Relaxed structures: Ta2NbN3

In Ta2NbN3, one Nb atom in 6 was replaced by Sb, W or Bi. All runs used one cell of 36 atoms, in which the atoms and the lattice relaxed.

Ta2NbN3 (P-62m), relaxed in PBEsol (VASP):
{"group": "P-62m", "cell": {"a": 5.189, "c": 5.79}, "sites": [["N", "6i", 0, 0.3919, 0.2483], ["Nb", "2d", "1/3", "2/3", 0.5], ["Ta", "2c", "1/3", "2/3", 0], ["Ta", "2e", 0, 0, 0.2474]]}

Ta2NbN3 (started in P-62m), relaxed in r2SCAN (VASP):
{"group": "P31m", "cell": {"a": 5.23, "c": 5.852}, "sites": [["N", "3c", 0, 0.3888, 0.2553], ["N", "3c", 0, 0.3888, 0.7447], ["Nb", "2b", "1/3", "2/3", 0.9999], ["Ta", "1a", 0, 0, 0.2553], ["Ta", "1a", 0, 0, 0.7448], ["Ta", "2b", "1/3", "2/3", 0.4999]]}

Sb substituting for Nb in Ta2NbN3 (P-62m), 1 in 6, relaxed in PBEsol (VASP):
{"group": "R3", "cell": {"a": 9.032, "c": 17.58}, "sites": [["N", "9b", 0.1994, 0.7443, 0.0905], ["N", "9b", 0.1998, 0.7448, 0.91], ["N", "9b", 0.2017, 0.13, 0.9159], ["N", "9b", 0.202, 0.7398, 0.2506], ["N", "9b", 0.2021, 0.7391, 0.75], ["N", "9b", 0.2027, 0.1298, 0.7497], ["Nb", "3a", 0, 0, 0.6667], ["Nb", "3a", 0, 0, 0.9997], ["Nb", "9b", 0, 0.6659, 0.6666], ["Sb", "3a", 0, 0, 0.3337], ["Ta", "3a", 0, 0, 0.1645], ["Ta", "3a", 0, 0, 0.5028], ["Ta", "3a", 0, 0, 0.8327], ["Ta", "9b", 0.0001, 0.3355, 0.4176], ["Ta", "9b", 0.0006, 0.669, 0.8333], ["Ta", "9b", 0.0029, 0.3341, 0.5824]]}

W substituting for Nb in Ta2NbN3 (P-62m), 1 in 6, relaxed in PBEsol (VASP):
{"group": "R3", "cell": {"a": 8.976, "c": 17.357}, "sites": [["N", "9b", 0.2004, 0.1286, 0.584], ["N", "9b", 0.2005, 0.1284, 0.7492], ["N", "9b", 0.202, 0.7382, 0.9161], ["N", "9b", 0.2021, 0.7381, 0.0839], ["N", "9b", 0.2023, 0.7384, 0.7505], ["N", "9b", 0.2026, 0.7387, 0.5828], ["Nb", "3a", 0, 0, 0], ["Nb", "3a", 0, 0, 0.3333], ["Nb", "9b", 0.0003, 0.6668, 0.3333], ["Ta", "3a", 0, 0, 0.1667], ["Ta", "3a", 0, 0, 0.4998], ["Ta", "3a", 0, 0, 0.8335], ["Ta", "9b", 0, 0.3335, 0.5829], ["Ta", "9b", 0.0001, 0.333, 0.0837], ["Ta", "9b", 0.0006, 0.6668, 0.5], ["W", "3a", 0, 0, 0.6667]]}

Bi substituting for Nb in Ta2NbN3 (P-62m), 1 in 6, relaxed in PBEsol (VASP):
{"group": "R3", "cell": {"a": 9.057, "c": 17.632}, "sites": [["Bi", "3a", 0, 0, 0.3337], ["N", "9b", 0.1973, 0.7458, 0.0921], ["N", "9b", 0.1983, 0.7467, 0.9086], ["N", "9b", 0.2014, 0.129, 0.9159], ["N", "9b", 0.2017, 0.7395, 0.2507], ["N", "9b", 0.2025, 0.1296, 0.7496], ["N", "9b", 0.2029, 0.74, 0.75], ["Nb", "3a", 0, 0, 0.6667], ["Nb", "3a", 0, 0, 0.9997], ["Nb", "9b", 0.0023, 0.6678, 0.6666], ["Ta", "3a", 0, 0, 0.1638], ["Ta", "3a", 0, 0, 0.5035], ["Ta", "3a", 0, 0, 0.8326], ["Ta", "9b", 0.0003, 0.3358, 0.4178], ["Ta", "9b", 0.0004, 0.6702, 0.8332], ["Ta", "9b", 0.0031, 0.3338, 0.5823]]}

Bi substituting for Nb in Ta2NbN3 (P-62m), 1 in 6, relaxed in r2SCAN (VASP):
{"group": "R3", "cell": {"a": 9.117, "c": 17.838}, "sites": [["Bi", "3a", 0, 0, 0.6671], ["N", "9b", 0.1985, 0.7466, 0.4263], ["N", "9b", 0.1994, 0.7473, 0.241], ["N", "9b", 0.2026, 0.1281, 0.2479], ["N", "9b", 0.203, 0.7418, 0.583], ["N", "9b", 0.2036, 0.1285, 0.0842], ["N", "9b", 0.2039, 0.7421, 0.0844], ["Nb", "3a", 0, 0, 0.0002], ["Nb", "3a", 0, 0, 0.3329], ["Nb", "9b", 0.0024, 0.6685, 0.9999], ["Ta", "3a", 0, 0, 0.1659], ["Ta", "3a", 0, 0, 0.4971], ["Ta", "3a", 0, 0, 0.837], ["Ta", "9b", 0.0005, 0.6695, 0.1666], ["Ta", "9b", 0.0019, 0.3334, 0.0852], ["Ta", "9b", 0.0029, 0.3343, 0.9148]]}
